Relaxed structures: NaClF

In NaClF, every Cl atom was replaced by Br or I. Each began in the structure of NaClF, and the atoms and the lattice relaxed within its symmetry.

NaClF (I4/mmm), unstable to distortion according to a learned potential, relaxed in PBEsol (Quantum ESPRESSO):
{"group": "I4/mmm", "cell": {"a": 3.373, "c": 18.04}, "sites": [["Cl", "4e", 0, 0, 0.4431], ["F", "4e", 0, 0, 0.3093], ["Na", "4e", 0, 0, 0.1816]]}

NaClF (I4/mmm), unstable to distortion according to a learned potential, relaxed in r2SCAN-L (VASP):
{"group": "I4/mmm", "cell": {"a": 3.33, "c": 18.191}, "sites": [["Cl", "4e", 0, 0, 0.4437], ["F", "4e", 0, 0, 0.3082], ["Na", "4e", 0, 0, 0.1832]]}

NaClF (I4/mmm), unstable to distortion according to a learned potential, relaxed in WC (SIESTA):
{"group": "I4/mmm", "cell": {"a": 3.366, "c": 17.865}, "sites": [["Cl", "4e", 0, 0, 0.4415], ["F", "4e", 0, 0, 0.3089], ["Na", "4e", 0, 0, 0.1796]]}

NaBrF (I4/mmm), unstable to distortion according to a learned potential, relaxed in HSE06 (VASP):
{"group": "I4/mmm", "cell": {"a": 3.52, "c": 19.262}, "sites": [["Br", "4e", 0, 0, 0.4402], ["F", "4e", 0, 0, 0.3058], ["Na", "4e", 0, 0, 0.1888]]}

NaBrF (I4/mmm), unstable to distortion according to a learned potential, relaxed in PBEsol (Quantum ESPRESSO):
{"group": "I4/mmm", "cell": {"a": 3.51, "c": 18.705}, "sites": [["Br", "4e", 0, 0, 0.4371], ["F", "4e", 0, 0, 0.3054], ["Na", "4e", 0, 0, 0.1842]]}

NaBrF (I4/mmm), unstable to distortion according to a learned potential, relaxed in r2SCAN (VASP):
{"group": "I4/mmm", "cell": {"a": 3.485, "c": 18.92}, "sites": [["Br", "4e", 0, 0, 0.4382], ["F", "4e", 0, 0, 0.3048], ["Na", "4e", 0, 0, 0.1868]]}

NaBrF (I4/mmm), unstable to distortion according to a learned potential, relaxed in r2SCAN-L (VASP):
{"group": "I4/mmm", "cell": {"a": 3.48, "c": 18.907}, "sites": [["Br", "4e", 0, 0, 0.4376], ["F", "4e", 0, 0, 0.3044], ["Na", "4e", 0, 0, 0.1862]]}

NaBrF (I4/mmm), unstable to distortion according to a learned potential, relaxed in WC (SIESTA):
{"group": "I4/mmm", "cell": {"a": 3.495, "c": 18.614}, "sites": [["Br", "4e", 0, 0, 0.436], ["F", "4e", 0, 0, 0.3053], ["Na", "4e", 0, 0, 0.1828]]}

NaIF (I4/mmm), unstable to distortion according to a learned potential, relaxed in HSE06 (VASP):
{"group": "I4/mmm", "cell": {"a": 3.825, "c": 20.0}, "sites": [["F", "4e", 0, 0, 0.3009], ["I", "4e", 0, 0, 0.4327], ["Na", "4e", 0, 0, 0.1913]]}

NaIF (I4/mmm), unstable to distortion according to a learned potential, relaxed in PBEsol (Quantum ESPRESSO):
{"group": "I4/mmm", "cell": {"a": 3.8, "c": 19.595}, "sites": [["F", "4e", 0, 0, 0.3004], ["I", "4e", 0, 0, 0.4303], ["Na", "4e", 0, 0, 0.1877]]}

NaIF (I4/mmm), unstable to distortion according to a learned potential, relaxed in r2SCAN (VASP):
{"group": "I4/mmm", "cell": {"a": 3.81, "c": 19.811}, "sites": [["F", "4e", 0, 0, 0.2997], ["I", "4e", 0, 0, 0.4312], ["Na", "4e", 0, 0, 0.1898]]}

NaIF (I4/mmm), unstable to distortion according to a learned potential, relaxed in r2SCAN-L (VASP):
{"group": "I4/mmm", "cell": {"a": 3.79, "c": 19.845}, "sites": [["F", "4e", 0, 0, 0.2995], ["I", "4e", 0, 0, 0.4311], ["Na", "4e", 0, 0, 0.1895]]}

NaIF (I4/mmm), unstable to distortion according to a learned potential, relaxed in WC (SIESTA):
{"group": "I4/mmm", "cell": {"a": 3.76, "c": 19.634}, "sites": [["F", "4e", 0, 0, 0.3004], ["I", "4e", 0, 0, 0.4294], ["Na", "4e", 0, 0, 0.1872]]}

NaBrF (I4/mmm), held on the lattice of NaClF, relaxed in HSE06 (VASP):
{"group": "I4/mmm", "cell": {"a": 3.37, "c": 18.827}, "sites": [["Br", "4e", 0, 0, 0.439], ["F", "4e", 0, 0, 0.3058], ["Na", "4e", 0, 0, 0.1865]]}

NaBrF (I4/mmm), held on the lattice of NaClF, relaxed in PBEsol (Quantum ESPRESSO):
{"group": "I4/mmm", "cell": {"a": 3.372, "c": 18.04}, "sites": [["Br", "4e", 0, 0, 0.4353], ["F", "4e", 0, 0, 0.3039], ["Na", "4e", 0, 0, 0.1812]]}

NaBrF (I4/mmm), held on the lattice of NaClF, relaxed in r2SCAN (VASP):
{"group": "I4/mmm", "cell": {"a": 3.338, "c": 18.255}, "sites": [["Br", "4e", 0, 0, 0.4364], ["F", "4e", 0, 0, 0.3037], ["Na", "4e", 0, 0, 0.1837]]}

NaBrF (I4/mmm), held on the lattice of NaClF, relaxed in r2SCAN-L (VASP):
{"group": "I4/mmm", "cell": {"a": 3.33, "c": 18.182}, "sites": [["Br", "4e", 0, 0, 0.4357], ["F", "4e", 0, 0, 0.3031], ["Na", "4e", 0, 0, 0.1828]]}

NaBrF (I4/mmm), held on the lattice of NaClF, relaxed in WC (SIESTA):
{"group": "I4/mmm", "cell": {"a": 3.366, "c": 17.865}, "sites": [["Br", "4e", 0, 0, 0.4341], ["F", "4e", 0, 0, 0.3029], ["Na", "4e", 0, 0, 0.1801]]}
